Computed properties of Mg3HgF8 (C2/m)

This crystal was derived from Mg3ZnF8 (C2/m; itself made from MgF2 by substitution) by replacing Zn by Hg.

The geometry is from PBEsol (Quantum ESPRESSO, 45 Ry cutoff) under symmetry constraints. Single-point runs followed with the hybrid HSE06 (VASP) and LAK (VASP). Values from the machine-learned potential SevenNet-l3i5 follow a separate relaxation.

Computing times, on virtual CPUs of a shared server
Method | k-points | One run
PBEsol (Quantum ESPRESSO) | 6×6×6 | 1.9 min on 4 CPUs
LAK (VASP) | 6×6×6 | not given
HSE06 (VASP) | 3×3×3 | not given
SevenNet-l3i5 | n/a | under 1 s on 1 CPU
One run is the wall time to compute the 12-atom cell from scratch, at fixed geometry with those k-points, plus any analysis of its bands, orbitals and charges, which differs between methods.

Spin-orbit coupling is left out of the properties listed below, though the crystal holds Hg.

Monoclinic, C2/m (No. 12), with a = 9.358 Å, b = 6.455 Å, c = 4.872 Å, β = 90.8°
F 8j (0.393, 0.283, 0.297), 4i (0.648, 0, 0.140), 4i (0.156, 0, 0.207)
Mg 4e (1/4, 1/4, 0), 2c (0, 0, 1/2)
Hg 2d (0, 1/2, 1/2)

Mg has 6 F at 1.97 to 2.10 Å; Hg has 6 F at 2.25 to 2.30 Å.

Property | Method and value
Band gap (eV) | PBEsol gives 3.21, HSE06 gives 5.40, LAK gives 4.04
Formation energy (eV/atom) | PBEsol gives −2.972, SevenNet-l3i5 gives −3.009
Volume per atom (Å³) | PBEsol gives 12.26, SevenNet-l3i5 gives 12.71
Bulk modulus (GPa) | PBEsol gives 86, SevenNet-l3i5 gives 79
Harmonic-mean electron mass (m_e) | PBEsol gives 0.649, LAK gives 0.658
Shear modulus (GPa) | PBEsol gives 34, SevenNet-l3i5 gives 34
Highest TO phonon at Γ (cm⁻¹) | PBEsol gives 494, SevenNet-l3i5 gives 468

In PBEsol the gap is indirect; the valence edge is mainly F p and Hg d.

At 0 K, PBEsol finds no imaginary vibration at the zone centre.